Relaxed structures: In3Ga5P7Sb

In In3Ga5P7Sb, every P atom was replaced by N or As. Each began in the structure of In3Ga5P7Sb, and the atoms and the lattice relaxed within its symmetry.

In3Ga5P7Sb (Pm), relaxed in PBEsol (VASP):
{"group": "Pm", "cell": {"a": 6.972, "b": 4.002, "c": 13.393, "beta": 99.89}, "sites": [["Ga", "1a", 0.0046, 0, 0.0125], ["Ga", "1a", 0.7523, 0, 0.2452], ["Ga", "1b", 0.2429, 0.5, 0.2429], ["Ga", "1b", 0.5003, 0.5, 0.0091], ["Ga", "1b", 0.9947, 0.5, 0.4903], ["In", "1a", 0.2316, 0, 0.7594], ["In", "1a", 0.4944, 0, 0.4762], ["In", "1b", 0.7848, 0.5, 0.7696], ["P", "1a", 0.0629, 0, 0.1891], ["P", "1a", 0.3121, 0, 0.9532], ["P", "1a", 0.8264, 0, 0.4256], ["P", "1b", 0.0601, 0.5, 0.6731], ["P", "1b", 0.2869, 0.5, 0.4205], ["P", "1b", 0.5625, 0.5, 0.191], ["P", "1b", 0.8224, 0.5, 0.9595], ["Sb", "1a", 0.561, 0, 0.6828]]}

In3Ga5N7Sb (Pm), relaxed in PBEsol (VASP):
{"group": "Pm", "cell": {"a": 5.483, "b": 3.247, "c": 13.94, "beta": 90.93}, "sites": [["Ga", "1a", 0.5059, 0, 0.7613], ["Ga", "1a", 0.863, 0, 0.9283], ["Ga", "1b", 0.0142, 0.5, 0.7449], ["Ga", "1b", 0.3628, 0.5, 0.951], ["Ga", "1b", 0.6412, 0.5, 0.5742], ["In", "1a", 0.182, 0, 0.5431], ["In", "1a", 0.4779, 0, 0.3518], ["In", "1b", 0.9682, 0.5, 0.1037], ["N", "1a", 0.1802, 0, 0.9974], ["N", "1a", 0.5081, 0, 0.6268], ["N", "1a", 0.8556, 0, 0.7924], ["N", "1b", 0.3429, 0.5, 0.8087], ["N", "1b", 0.4325, 0.5, 0.4556], ["N", "1b", 0.712, 0.5, 0.9812], ["N", "1b", 0.9821, 0.5, 0.6027], ["Sb", "1a", 0.9714, 0, 0.2768]]}

In3Ga5As7Sb (Pm), relaxed in PBEsol (VASP):
{"group": "Pm", "cell": {"a": 7.214, "b": 4.15, "c": 13.832, "beta": 99.95}, "sites": [["As", "1a", 0.0629, 0, 0.189], ["As", "1a", 0.3132, 0, 0.9517], ["As", "1a", 0.8245, 0, 0.4273], ["As", "1b", 0.06, 0.5, 0.6742], ["As", "1b", 0.2902, 0.5, 0.4231], ["As", "1b", 0.5628, 0.5, 0.1908], ["As", "1b", 0.8211, 0.5, 0.9561], ["Ga", "1a", 0.0039, 0, 0.0104], ["Ga", "1a", 0.7516, 0, 0.2456], ["Ga", "1b", 0.2442, 0.5, 0.2437], ["Ga", "1b", 0.5011, 0.5, 0.0079], ["Ga", "1b", 0.9951, 0.5, 0.4908], ["In", "1a", 0.2369, 0, 0.7578], ["In", "1a", 0.4957, 0, 0.4825], ["In", "1b", 0.7756, 0.5, 0.7648], ["Sb", "1a", 0.5612, 0, 0.6845]]}

In3Ga5As7Sb (Pm), held on the lattice of In3Ga5P7Sb, relaxed in r2SCAN (VASP):
{"group": "Pm", "cell": {"a": 6.987, "b": 4.022, "c": 13.442, "beta": 99.91}, "sites": [["As", "1a", 0.0634, 0, 0.1893], ["As", "1a", 0.3119, 0, 0.952], ["As", "1a", 0.8248, 0, 0.4265], ["As", "1b", 0.0614, 0.5, 0.6716], ["As", "1b", 0.2888, 0.5, 0.4227], ["As", "1b", 0.5626, 0.5, 0.1904], ["As", "1b", 0.8199, 0.5, 0.9574], ["Ga", "1a", 0.0026, 0, 0.0108], ["Ga", "1a", 0.7513, 0, 0.2454], ["Ga", "1b", 0.245, 0.5, 0.2438], ["Ga", "1b", 0.4994, 0.5, 0.0077], ["Ga", "1b", 0.9937, 0.5, 0.4901], ["In", "1a", 0.2363, 0, 0.7582], ["In", "1a", 0.4962, 0, 0.4831], ["In", "1b", 0.7795, 0.5, 0.7661], ["Sb", "1a", 0.5632, 0, 0.6849]]}

In3Ga5As7Sb (Pm), held on the lattice of In3Ga5P7Sb, relaxed in PBEsol (VASP):
{"group": "Pm", "cell": {"a": 6.973, "b": 4.002, "c": 13.392, "beta": 99.89}, "sites": [["As", "1a", 0.0633, 0, 0.1898], ["As", "1a", 0.3108, 0, 0.9526], ["As", "1a", 0.8235, 0, 0.426], ["As", "1b", 0.064, 0.5, 0.6711], ["As", "1b", 0.2877, 0.5, 0.4227], ["As", "1b", 0.5623, 0.5, 0.1904], ["As", "1b", 0.8188, 0.5, 0.9578], ["Ga", "1a", 0.0015, 0, 0.011], ["Ga", "1a", 0.7505, 0, 0.2444], ["Ga", "1b", 0.2451, 0.5, 0.2433], ["Ga", "1b", 0.4984, 0.5, 0.0073], ["Ga", "1b", 0.992, 0.5, 0.4896], ["In", "1a", 0.2383, 0, 0.7592], ["In", "1a", 0.4955, 0, 0.4829], ["In", "1b", 0.7837, 0.5, 0.7667], ["Sb", "1a", 0.5645, 0, 0.685]]}
